AuGaPAs (P3m1)

This crystal was derived from InGaPAs (P3m1; itself made from GaAs by substitution) by replacing In by Au.

PBEsol: plane-wave DFT (VASP), gave the structure
SevenNet-0: machine-learned potential, relaxed for itself
PW91: plane-wave DFT (GPAW), relaxed for itself

Computing times, on virtual CPUs of a shared server
Method | k-points | One run
PBEsol (VASP) | 10×10×5 | not given
PW91 (GPAW) | 10×10×5 | 53 s on 2 CPUs
r2SCAN (GPAW) | 10×10×5 | 3.2 min on 2 CPUs
HSE03 (VASP) | 6×6×3 | not given
SevenNet-0 | n/a | under 1 s on 1 CPU
One run is the wall time to compute the 4-atom cell from scratch, at fixed geometry with those k-points, plus any analysis of its bands, orbitals and charges, which differs between methods.

The density of states is a broadened average over interpolated bands, and can be 20% or more from the value at the Fermi level itself. PBEsol: This metal's shear constants change too much with the k-mesh or smearing to give. The formation energy's elemental references include orthorhombic P. The Fermi velocity is from interpolated bands, which at times puts it 10 to 20% too low.

data_AuGaPAs
_symmetry_space_group_name_H-M 'P3m1'
_symmetry_Int_Tables_number 156
_cell_length_a 3.82
_cell_length_b 3.82
_cell_length_c 6.816
_cell_angle_alpha 90
_cell_angle_beta 90
_cell_angle_gamma 120
loop_
_atom_site_label
_atom_site_fract_x
_atom_site_fract_y
_atom_site_fract_z
P1 0.6667 0.3333 0.8631
Ga1 0.6667 0.3333 0.5177
As1 0.3333 0.6667 0.3694
Au1 0.3333 0.6667 0.9978

Formation energy (eV/atom): PBEsol gives 0.020, SevenNet-0 gives −0.147, PW91 gives −0.003
Volume per atom (Å³): PBEsol gives 21.54, SevenNet-0 gives 22.83, PW91 gives 22.89
Bulk modulus (GPa): PBEsol gives 81, SevenNet-0 gives 74
Density of states at E_F (states/eV per atom): PBEsol gives 0.50, PW91 gives 0.55
Highest phonon at Γ (cm⁻¹): PBEsol gives 334, SevenNet-0 gives 322
Mean Fermi velocity (10⁵ m/s): PBEsol gives 5.9, PW91 gives 5.3

It has no band gap in PBEsol, and the states at the Fermi level are mainly Au d, P p and As p.

At 0 K, PBEsol finds no imaginary vibration at the zone centre.